Computed properties of BaRhSO6 (P312)

BaRhSO6 was modelled from BaRhTeO6 (P312) by replacing Te by S.

Structure relaxed by r2SCAN in the program VASP. Relaxed separately: PBEsol (VASP), the machine-learned potential MACE-MPA-0 and optPBE-vdW (VASP).

Computing times, on virtual CPUs of a shared Intel Xeon server
Method | k-points | One run
r2SCAN (VASP) | 7×7×6 | not given
r2SCAN (GPAW) | 7×7×6 | 5.7 min on 8 CPUs
PBEsol (VASP) | 7×7×6 | not given
optPBE-vdW (VASP) | 7×7×6 | not given
MACE-MPA-0 | n/a | under 1 s on 1 CPU
PBEsol+DMFT (w2dynamics) | 8×8×6 | not given
One run is the wall time to compute the 9-atom cell from scratch, at fixed geometry with those k-points, plus any analysis of its bands, orbitals and charges, which differs between methods. DMFT's k-points and times are for primitive cells, which can have fewer atoms, and one run covers its bands and all the iterations of its loop.

r2SCAN often misses the gap of magnetic compounds like this one. The formation energy's elemental references include the S8 molecule. optPBE-vdW is a nonlocal van der Waals functional whose exchange was fitted to molecular dimers. The density of states is a broadened average over interpolated bands, and can be 20% or more from the value at the Fermi level itself. The spins were started parallel, and another order may lie lower. A review of the runs doubts the density of states from PBEsol (VASP) and optPBE-vdW (VASP), as the average over energy may be far from the value at the Fermi level itself, and can even change the other way.

{"space_group": "P312 (No. 149)", "abc_angstrom": [4.936, 4.936, 5.703], "angles": [90, 90, 120], "sites": [["O", "6l", 0.6446, 0.0469, 0.3288], ["Rh", "1d", 0.3333, 0.6667, 0.5], ["S", "1f", 0.6667, 0.3333, 0.5], ["Ba", "1a", 0, 0, 0]]}

Property | r2SCAN | PBEsol | MACE-MPA-0 | optPBE-vdW
Formation energy (eV/atom) | −1.532 | −1.510 | n/a | −1.524
Spin moment per atom (μB) | 0.11 | 0.11 | n/a | 0.11
Volume per atom (Å³) | 13.37 | 13.19 | 13.87 | 13.73
Bulk modulus (GPa) | n/a | n/a | 104 | n/a
Density of states at E_F (states/eV per atom) | 0.39 | 0.54 | n/a | 0.54

It has no band gap in r2SCAN, and the states at the Fermi level are mainly Rh d and O p. The hybrid HSE06 in the program VASP has no result, as it failed a test of convergence. Dynamical mean-field theory (PBEsol+DMFT in w2dynamics; U = 4.5 eV and J = 0.67 eV on Rh d; a static U of 8 eV on O p and 3 eV on S p) describes the paramagnet at 600 K. Such results depend on U and J, and a gap is typically 0.6 eV off. The paramagnet is an insulator, whose states are 63% Rh d just below the gap and 72% just above. It has a gap of about 0.3 eV and unscreened d moments of up to 0.8 μB.

At 0 K, MACE-MPA-0 finds no imaginary vibration in a supercell of 72 atoms.